Relaxed structures: WSe2

One point defect at a time was put into WSe2: Se vacancy; W vacancy; Se interstitial. The perfect cell has 24 atoms. Its lattice was held, and the atoms relaxed.

A neutral Se interstitial in WSe2 (P63/mmc), 24-atom cell, relaxed in PBE+D3(BJ) (VASP):
{"group": "C2/m", "cell": {"a": 11.364, "b": 6.561, "c": 12.789, "beta": 90.0}, "sites": [["Se", "2b", 0, 0.5, 0], ["Se", "4i", 0.089, 0.5, 0.5999], ["Se", "4i", 0.089, 0, 0.8633], ["Se", "4i", 0.0914, 0, 0.5977], ["Se", "4i", 0.0966, 0.5, 0.841], ["Se", "8j", 0.1596, 0.2465, 0.1391], ["Se", "8j", 0.1604, 0.2558, 0.403], ["W", "4i", 0.2362, 0, 0.277], ["W", "4i", 0.2437, 0.5, 0.269], ["W", "8j", 0.0043, 0.2419, 0.7266]]}
